Relaxed structures: Sr2ZrSnO6

Hydrostatic pressure was applied to Sr2ZrSnO6. The atoms and the lattice relaxed at each pressure.

Sr2ZrSnO6 (P4/mmm), at 3 GPa, relaxed in PBE (VASP):
{"group": "P4/mmm", "cell": {"a": 4.128, "c": 8.191}, "sites": [["O", "2e", 0, 0.5, 0.5], ["O", "2f", 0, 0.5, 0], ["O", "2g", 0, 0, 0.2475], ["Sn", "1a", 0, 0, 0], ["Sr", "2h", 0.5, 0.5, 0.2459], ["Zr", "1b", 0, 0, 0.5]]}

Sr2ZrSnO6 (P4/mmm), at 6 GPa, relaxed in PBE (VASP):
{"group": "P4/mmm", "cell": {"a": 4.103, "c": 8.143}, "sites": [["O", "2e", 0, 0.5, 0.5], ["O", "2f", 0, 0.5, 0], ["O", "2g", 0, 0, 0.2474], ["Sn", "1a", 0, 0, 0], ["Sr", "2h", 0.5, 0.5, 0.2461], ["Zr", "1b", 0, 0, 0.5]]}

Sr2ZrSnO6 (P4/mmm), at 9 GPa, relaxed in PBE (VASP):
{"group": "P4/mmm", "cell": {"a": 4.08, "c": 8.099}, "sites": [["O", "2e", 0, 0.5, 0.5], ["O", "2f", 0, 0.5, 0], ["O", "2g", 0, 0, 0.2474], ["Sn", "1a", 0, 0, 0], ["Sr", "2h", 0.5, 0.5, 0.2463], ["Zr", "1b", 0, 0, 0.5]]}
